Mg2AsSbO6 (R-3)

This crystal was modelled from Zn2BiSbO6 (R3) by replacing Zn by Mg, then replacing Bi by As.

How was it computed?
The geometry is from r2SCAN (our DFT code, 500 eV cutoff) under symmetry constraints. Single-point runs followed with the hybrid HSE06 (VASP). Values from PBEsol (our DFT code) follow a separate relaxation.

Computing times, on virtual CPUs of a shared AMD EPYC server
Method | k-points | One run
r2SCAN (our DFT code) | 6×6×6 | 34 s on 1 CPU
PBEsol (our DFT code) | 6×6×6 | 27 s on 1 CPU
r2SCAN+D3(BJ) (our DFT code) | 6×6×6 | 28 s on 1 CPU
DSH (VASP) | 3×3×3 | not given
HSE06 (VASP) | 3×3×3 | not given
RPA@r2SCAN (VASP) | n/a | not given
One run is the wall time to compute the 10-atom cell from scratch, at fixed geometry with those k-points, plus any analysis of its bands, orbitals and charges, which differs between methods. One run of DSH (VASP) leaves out the run for its permittivity. Semilocal runs correct the energies, forces and stresses of HSE06 (VASP) for a coarse k-mesh, and a single run's time leaves them out. The RPA's time for a cell covers about twenty starts of its program, on the primitive cell and several k-meshes, which count as one run.

A machine-learned potential finds that this structure, once disturbed, distorts and gains at least 56 meV per atom. Spin-orbit coupling is left out of the properties listed below, though the crystal holds Sb. The HSE06 k-mesh is coarse, which can put its gap about 0.05 eV off.

What does the calculation predict?
Property | Method and value
Band gap (eV) | r2SCAN gives 2.29, HSE06 gives 2.96, PBEsol gives 1.76
Formation energy (eV/atom) | r2SCAN gives −1.877, PBEsol gives −1.805
Volume per atom (Å³) | r2SCAN gives 11.74, PBEsol gives 11.77
Bulk modulus (GPa) | PBEsol gives 138
Harmonic-mean electron mass (m_e) | r2SCAN gives 0.442, HSE06 gives 0.424, PBEsol gives 0.441
Harmonic-mean hole mass (m_e) | r2SCAN gives 1.21, HSE06 gives 1.10, PBEsol gives 1.26

In r2SCAN the gap is indirect; the valence edge is mainly O p and As s.

What is known of its stability?
At 0 K, r2SCAN finds it unstable, with imaginary vibration at the zone centre (down to 169i cm⁻¹). The RPA's numerical error is about 5 meV per atom in a crystal with a clear gap and 15 in one without, or at times three times that, so it doesn't resolve smaller differences. In RPA@r2SCAN (VASP), at the r2SCAN geometry, this crystal's formation energy from the elements is −1.920 eV/atom.

Where are the atoms?
The crystal is trigonal, R-3 (No. 148, hexagonal axes), with a = 5.262 Å, c = 14.681 Å. Its sites are O 18f (0.0287, 0.3259, 0.0953); Mg 6c (0, 0, 0.1961); Sb 3b (0, 0, 1/2); As 3a (0, 0, 0). Mg has 6 O at 2.02 to 2.21 Å; Sb has 6 O at 2.00 Å; As has 6 O at 2.16 Å.